Relaxed structures: HfNi12Ga3

Biaxial strain was applied to HfNi12Ga3 in the (001) plane. Positive strain is tensile. The atoms and the rest of the lattice relaxed, so that the only stress is the imposed one.

HfNi12Ga3 (P4/mmm), spin-polarized, relaxed in LDA (VASP):
{"group": "P4/mmm", "cell": {"a": 3.552, "c": 13.928}, "sites": [["Ga", "1b", 0, 0, 0.5], ["Ga", "2g", 0, 0, 0.2564], ["Hf", "1a", 0, 0, 0], ["Ni", "1c", 0.5, 0.5, 0], ["Ni", "1d", 0.5, 0.5, 0.5], ["Ni", "2h", 0.5, 0.5, 0.2554], ["Ni", "4i", 0, 0.5, 0.1335], ["Ni", "4i", 0, 0.5, 0.3775]]}

HfNi12Ga3 (P4/mmm), spin-polarized, relaxed in r2SCAN (VASP) (doubtful):
{"group": "P4/mmm", "cell": {"a": 3.599, "c": 14.151}, "sites": [["Ga", "1b", 0, 0, 0.5], ["Ga", "2g", 0, 0, 0.2558], ["Hf", "1a", 0, 0, 0], ["Ni", "1c", 0.5, 0.5, 0], ["Ni", "1d", 0.5, 0.5, 0.5], ["Ni", "2h", 0.5, 0.5, 0.2552], ["Ni", "4i", 0, 0.5, 0.1336], ["Ni", "4i", 0, 0.5, 0.3772]]}

HfNi12Ga3 (P4/mmm), -1% biaxial strain in the (001) plane, spin-polarized, relaxed in LDA (VASP):
{"group": "P4/mmm", "cell": {"a": 3.517, "c": 14.12}, "sites": [["Ga", "1b", 0, 0, 0.5], ["Ga", "2g", 0, 0, 0.2563], ["Hf", "1a", 0, 0, 0], ["Ni", "1c", 0.5, 0.5, 0], ["Ni", "1d", 0.5, 0.5, 0.5], ["Ni", "2h", 0.5, 0.5, 0.2551], ["Ni", "4i", 0, 0.5, 0.1331], ["Ni", "4i", 0, 0.5, 0.3775]]}

HfNi12Ga3 (P4/mmm), +1% biaxial strain in the (001) plane, spin-polarized, relaxed in LDA (VASP):
{"group": "P4/mmm", "cell": {"a": 3.588, "c": 13.739}, "sites": [["Ga", "1b", 0, 0, 0.5], ["Ga", "2g", 0, 0, 0.2566], ["Hf", "1a", 0, 0, 0], ["Ni", "1c", 0.5, 0.5, 0], ["Ni", "1d", 0.5, 0.5, 0.5], ["Ni", "2h", 0.5, 0.5, 0.2557], ["Ni", "4i", 0, 0.5, 0.134], ["Ni", "4i", 0, 0.5, 0.3776]]}

HfNi12Ga3 (P4/mmm), +2% biaxial strain in the (001) plane, spin-polarized, relaxed in LDA (VASP):
{"group": "P4/mmm", "cell": {"a": 3.624, "c": 13.541}, "sites": [["Ga", "1b", 0, 0, 0.5], ["Ga", "2g", 0, 0, 0.2569], ["Hf", "1a", 0, 0, 0], ["Ni", "1c", 0.5, 0.5, 0], ["Ni", "1d", 0.5, 0.5, 0.5], ["Ni", "2h", 0.5, 0.5, 0.2561], ["Ni", "4i", 0, 0.5, 0.1345], ["Ni", "4i", 0, 0.5, 0.3778]]}

HfNi12Ga3 (P4/mmm), +2% biaxial strain in the (001) plane, spin-polarized, relaxed in r2SCAN (VASP) (doubtful):
{"group": "P4/mmm", "cell": {"a": 3.676, "c": 13.77}, "sites": [["Ga", "1b", 0, 0, 0.5], ["Ga", "2g", 0, 0, 0.2559], ["Hf", "1a", 0, 0, 0], ["Ni", "1c", 0.5, 0.5, 0], ["Ni", "1d", 0.5, 0.5, 0.5], ["Ni", "2h", 0.5, 0.5, 0.2555], ["Ni", "4i", 0, 0.5, 0.1344], ["Ni", "4i", 0, 0.5, 0.3771]]}

HfNi12Ga3 (P4/mmm), +2% biaxial strain in the (001) plane, other dimensions held, spin-polarized, relaxed in LDA (VASP):
{"group": "P4/mmm", "cell": {"a": 3.624, "c": 13.928}, "sites": [["Ga", "1b", 0, 0, 0.5], ["Ga", "2g", 0, 0, 0.2566], ["Hf", "1a", 0, 0, 0], ["Ni", "1c", 0.5, 0.5, 0], ["Ni", "1d", 0.5, 0.5, 0.5], ["Ni", "2h", 0.5, 0.5, 0.2556], ["Ni", "4i", 0, 0.5, 0.1338], ["Ni", "4i", 0, 0.5, 0.3775]]}
